Relaxed structures: MgSiO3

The amount of Sn in MgSiO3 was varied, by putting it in place of one Si atom in cells of 40 and 20 atoms. In each cell the atoms and the lattice relaxed.

MgSiO3 (Pnma), relaxed in optB88-vdW (VASP):
{"group": "Pnma", "cell": {"a": 4.965, "b": 6.956, "c": 4.806}, "sites": [["Mg", "4c", 0.0571, 0.25, 0.485], ["O", "4c", 0.0363, 0.75, 0.1058], ["O", "8d", 0.2008, 0.5546, 0.6953], ["Si", "4a", 0, 0, 0]]}

Sn substituting for Si in MgSiO3 (Pnma), 12.5% Sn, relaxed in HSE06 (our DFT code):
40
Lattice="-5.0027 0.0346 -4.832 4.9916 -0.043 -4.8206 0.0544 -7.0075 -0.0061" pbc="T T T"
O 0.238 -1.907 -9.066
O -1.034 -3.912 -8.204
O -1.029 -6.531 -8.057
Mg 0.33 -5.2 -7.242
Mg -0.281 -1.798 -7.102
O -2.707 -5.231 -6.726
O 2.376 -5.244 -6.718
O 1.027 -3.164 -6.278
O 0.936 -0.349 -6.333
O -1.447 -3.149 -5.793
O 3.537 -3.099 -5.796
O 3.339 -0.446 -5.826
O -1.512 -0.367 -5.733
O -0.143 -5.246 -5.291
Mg -2.718 -1.813 -4.911
Mg 2.193 -1.81 -4.887
Mg -2.149 -5.206 -4.771
Si 0.022 -3.508 -4.829
Si -0.006 -0.004 -4.826
Mg 2.761 -5.202 -4.748
O 0.187 -1.77 -4.368
O 1.555 -6.649 -3.926
O -3.493 -3.916 -3.863
O 1.49 -3.867 -3.865
O -3.296 -6.57 -3.833
O -0.984 -3.852 -3.381
O -0.893 -6.667 -3.326
O -2.332 -1.772 -2.941
O 2.75 -1.785 -2.932
Mg 0.324 -5.218 -2.557
Si -2.474 -3.486 -2.419
Si 2.523 -3.525 -2.413
Mg -0.287 -1.816 -2.416
Si -2.501 0.017 -2.416
Si 2.496 -0.022 -2.41
O 1.072 -0.485 -1.602
O 1.077 -3.104 -1.454
O -0.195 -5.108 -0.592
Si 0.027 -3.504 -0.003
Sn 0 0 0

Sn substituting for Si in MgSiO3 (Pnma), 12.5% Sn, relaxed in PBEsol (our DFT code):
40
Lattice="-5.0236 0.0343 -4.8542 5.0121 -0.0418 -4.8423 0.0533 -7.0352 -0.0054" pbc="T T T"
O 0.247 -1.915 -9.1
O -1.036 -3.927 -8.237
O -1.033 -6.548 -8.089
Mg 0.331 -5.221 -7.276
Mg -0.283 -1.803 -7.134
O -2.723 -5.254 -6.754
O 2.381 -5.264 -6.747
O 0.938 -0.348 -6.368
O 1.029 -3.173 -6.31
O -1.458 -3.16 -5.814
O 3.551 -3.106 -5.817
O -1.519 -0.37 -5.757
O 3.346 -0.448 -5.845
O -0.147 -5.266 -5.317
Si 0.021 -3.521 -4.851
Mg -2.732 -1.815 -4.932
Mg 2.201 -1.819 -4.906
Mg -2.16 -5.224 -4.796
Mg 2.774 -5.227 -4.77
Si -0.006 -0.004 -4.848
O 0.189 -1.776 -4.385
O 1.561 -6.673 -3.945
O -3.304 -6.595 -3.857
O -3.509 -3.936 -3.885
O 1.5 -3.883 -3.887
O -0.987 -3.87 -3.392
O -0.896 -6.695 -3.334
O -2.339 -1.779 -2.955
O 2.765 -1.789 -2.948
Mg 0.324 -5.24 -2.567
Si -2.485 -3.5 -2.43
Si 2.533 -3.539 -2.424
Mg -0.29 -1.822 -2.426
Si -2.512 0.017 -2.427
Si 2.506 -0.021 -2.421
O 1.075 -0.495 -1.612
O 1.078 -3.115 -1.465
O -0.205 -5.128 -0.602
Si 0.027 -3.518 -0.003
Sn 0 0 0

Sn substituting for Si in MgSiO3 (Pnma), 12.5% Sn, relaxed in r2SCAN (our DFT code):
40
Lattice="-5.0132 0.0344 -4.8377 5.0027 -0.0426 -4.827 0.0539 -7.0196 -0.0059" pbc="T T T"
O 0.242 -1.911 -9.074
O -1.034 -3.92 -8.211
O -1.032 -6.539 -8.065
Mg 0.335 -5.21 -7.253
Mg -0.285 -1.801 -7.111
O 2.379 -5.252 -6.723
O -2.714 -5.241 -6.73
O 1.028 -3.166 -6.288
O 0.938 -0.351 -6.344
O -1.453 -3.152 -5.797
O 3.543 -3.102 -5.8
O 3.345 -0.447 -5.832
O -1.515 -0.371 -5.738
O -0.146 -5.255 -5.302
Mg -2.73 -1.815 -4.918
Mg 2.194 -1.813 -4.895
Mg -2.15 -5.215 -4.776
Mg 2.773 -5.213 -4.753
Si 0.022 -3.514 -4.835
Si -0.005 -0.004 -4.832
O 0.189 -1.773 -4.369
O 1.558 -6.657 -3.932
O -3.5 -3.926 -3.871
O 1.496 -3.876 -3.873
O -3.301 -6.58 -3.839
O -0.985 -3.861 -3.382
O -0.895 -6.677 -3.327
O -2.335 -1.775 -2.948
O 2.757 -1.787 -2.94
Mg 0.328 -5.227 -2.56
Si -2.48 -3.493 -2.422
Si 2.528 -3.531 -2.416
Mg -0.291 -1.818 -2.418
Si -2.507 0.017 -2.419
Si 2.501 -0.021 -2.413
O 1.075 -0.489 -1.605
O 1.077 -3.108 -1.46
O -0.198 -5.117 -0.596
Si 0.027 -3.51 -0.003
Sn 0 0 0

Sn substituting for Si in MgSiO3 (Pnma), 12.5% Sn, relaxed in optB88-vdW (VASP):
40
Lattice="-5.0455 0.0378 -4.8718 5.0336 -0.0463 -4.8596 0.0587 -7.0808 -0.0061" pbc="T T T"
O 0.259 -1.93 -9.125
O -1.036 -3.96 -8.261
O -1.034 -6.579 -8.115
Mg 0.335 -5.254 -7.303
Mg -0.283 -1.818 -7.161
O -2.742 -5.288 -6.765
O 2.381 -5.296 -6.758
O 0.936 -0.359 -6.399
O 1.033 -3.183 -6.336
O 3.352 -0.459 -5.863
O -1.465 -3.169 -5.831
O 3.569 -3.119 -5.834
O -1.527 -0.384 -5.773
O -0.158 -5.299 -5.35
Mg -2.745 -1.824 -4.952
Si 0.023 -3.545 -4.869
Mg 2.212 -1.838 -4.925
Si -0.006 -0.004 -4.866
Mg -2.166 -5.252 -4.813
Mg 2.792 -5.265 -4.785
O 0.205 -1.79 -4.388
O 1.574 -6.706 -3.965
O -3.305 -6.63 -3.875
O -3.522 -3.97 -3.903
O 1.512 -3.92 -3.907
O -0.986 -3.906 -3.401
O -0.889 -6.73 -3.338
O -2.334 -1.793 -2.98
O 2.789 -1.801 -2.972
Mg 0.33 -5.271 -2.576
Si 2.546 -3.564 -2.433
Si -2.493 -3.522 -2.439
Mg -0.288 -1.835 -2.434
Si -2.523 0.019 -2.436
Si 2.517 -0.023 -2.43
O 1.08 -0.511 -1.622
O 1.083 -3.13 -1.477
O -0.213 -5.159 -0.612
Si 0.029 -3.54 -0.003
Sn 0 0 0

Sn substituting for Si in MgSiO3 (Pnma), 12.5% Sn, relaxed in LDA (SIESTA):
40
Lattice="-4.9983 0.0333 -4.8288 4.9851 -0.0397 -4.8152 0.0513 -6.979 -0.0046" pbc="T T T"
O 0.255 -1.904 -9.037
O -1.03 -3.896 -8.191
O -1.028 -6.482 -8.034
Mg 0.335 -5.177 -7.232
Mg -0.286 -1.787 -7.09
O -2.716 -5.214 -6.72
O 2.374 -5.222 -6.713
O 1.02 -3.151 -6.276
O 0.924 -0.334 -6.341
O -1.455 -3.141 -5.781
O 3.529 -3.074 -5.782
O 3.311 -0.444 -5.805
O -1.517 -0.361 -5.724
O -0.14 -5.224 -5.277
Mg -2.723 -1.799 -4.904
Mg 2.181 -1.808 -4.874
Mg -2.143 -5.177 -4.774
Si 0.019 -3.493 -4.824
Si -0.007 -0.003 -4.822
Mg 2.761 -5.187 -4.745
O 0.178 -1.761 -4.371
O 1.555 -6.624 -3.925
O -3.491 -3.911 -3.867
O 1.494 -3.844 -3.868
O -3.273 -6.541 -3.844
O -0.981 -3.834 -3.373
O -0.886 -6.651 -3.308
O -2.336 -1.763 -2.935
O 2.754 -1.771 -2.929
Mg 0.324 -5.198 -2.559
Si -2.474 -3.473 -2.417
Si 2.518 -3.509 -2.41
Mg -0.297 -1.808 -2.417
Si -2.499 0.017 -2.414
Si 2.493 -0.02 -2.408
O 1.066 -0.503 -1.614
O 1.068 -3.089 -1.458
O -0.217 -5.081 -0.612
Si 0.026 -3.489 -0.002
Sn 0 0 0

Sn substituting for Si in MgSiO3 (Pnma), 25% Sn, relaxed in HSE06 (our DFT code):
20
Lattice="0.0111 0.0191 4.8794 5.0463 -0.0869 0.0115 -0.1217 7.1571 0.0275" pbc="T T T"
Sn 0 0 0
Si -0.061 3.579 0.014
Mg 2.749 1.876 0.084
O 0.16 5.211 0.564
O 1.695 0.41 0.983
O 1.415 3.141 1.002
O 3.935 3.119 1.484
O 4.033 0.389 1.69
O 2.67 5.265 1.913
Si 2.529 -0.034 2.445
Mg 0.26 1.917 2.394
Si 2.468 3.545 2.459
Mg 4.675 5.172 2.525
O 2.266 1.824 3.006
O 0.903 6.701 3.229
O 1.001 3.971 3.435
O 3.52 3.948 3.916
O 3.241 6.68 3.936
O 4.775 1.878 4.355
Mg 2.187 5.213 4.834

Sn substituting for Si in MgSiO3 (Pnma), 25% Sn, relaxed in PBEsol (our DFT code):
20
Lattice="0.0117 0.017 4.9028 5.0678 -0.0835 0.0121 -0.1169 7.1808 0.0245" pbc="T T T"
Sn 0 0 0
Si -0.058 3.59 0.012
Mg 2.764 1.881 0.08
O 0.171 5.228 0.572
O 1.707 0.413 0.983
O 1.426 3.148 1.001
O 3.956 3.128 1.494
O 4.053 0.394 1.704
O 2.688 5.288 1.919
Mg 0.266 1.918 2.402
Si 2.54 -0.033 2.457
Si 2.481 3.557 2.47
Mg 4.696 5.196 2.537
O 2.275 1.826 3.02
O 0.909 6.72 3.236
O 1.006 3.986 3.446
O 3.537 3.966 3.938
O 3.256 6.702 3.956
O 4.791 1.887 4.368
Mg 2.199 5.234 4.859

Sn substituting for Si in MgSiO3 (Pnma), 25% Sn, relaxed in r2SCAN (our DFT code):
20
Lattice="0.0108 0.0187 4.8859 5.0577 -0.0859 0.0111 -0.1204 7.1682 0.027" pbc="T T T"
Sn 0 0 0
Si -0.06 3.584 0.013
Mg 2.76 1.878 0.085
O 0.164 5.218 0.568
O 1.699 0.413 0.983
O 1.421 3.144 1
O 3.946 3.122 1.489
O 4.041 0.393 1.694
O 2.679 5.275 1.91
Si 2.534 -0.034 2.449
Mg 0.265 1.918 2.395
Si 2.474 3.55 2.462
Mg 4.683 5.183 2.529
O 2.27 1.826 3.014
O 0.907 6.708 3.23
O 1.002 3.979 3.435
O 3.527 3.957 3.924
O 3.249 6.688 3.941
O 4.784 1.883 4.356
Mg 2.188 5.223 4.839

Sn substituting for Si in MgSiO3 (Pnma), 25% Sn, relaxed in optB88-vdW (VASP):
20
Lattice="0.0129 0.0194 4.9224 5.089 -0.0927 0.0133 -0.1297 7.2332 0.0279" pbc="T T T"
Sn 0 0 0
Si -0.065 3.617 0.014
Mg 2.771 1.894 0.083
O 0.177 5.262 0.585
O 1.722 0.422 0.985
O 1.426 3.159 1.002
O 3.969 3.135 1.507
O 4.074 0.402 1.721
O 2.706 5.317 1.915
Mg 0.26 1.939 2.415
Si 2.551 -0.037 2.468
Si 2.486 3.58 2.482
Mg 4.712 5.221 2.549
O 2.266 1.843 3.048
O 0.898 6.758 3.243
O 1.003 4.025 3.456
O 3.546 4.001 3.962
O 3.25 6.738 3.979
O 4.795 1.898 4.378
Mg 2.201 5.265 4.881

Sn substituting for Si in MgSiO3 (Pnma), 25% Sn, relaxed in LDA (SIESTA):
20
Lattice="0.0135 0.015 4.8804 5.0435 -0.0781 0.014 -0.1096 7.1269 0.0217" pbc="T T T"
Sn 0 0 0
Si -0.055 3.563 0.011
Mg 2.759 1.873 0.075
O 0.18 5.183 0.575
O 1.715 0.413 0.972
O 1.425 3.125 0.994
O 3.943 3.108 1.487
O 4.043 0.396 1.716
O 2.678 5.256 1.913
Si 2.529 -0.032 2.447
Mg 0.277 1.902 2.388
Si 2.474 3.532 2.458
Mg 4.67 5.162 2.528
O 2.269 1.808 3.003
O 0.904 6.668 3.2
O 1.005 3.956 3.429
O 3.523 3.939 3.922
O 3.232 6.651 3.944
O 4.767 1.881 4.341
Mg 2.189 5.191 4.841
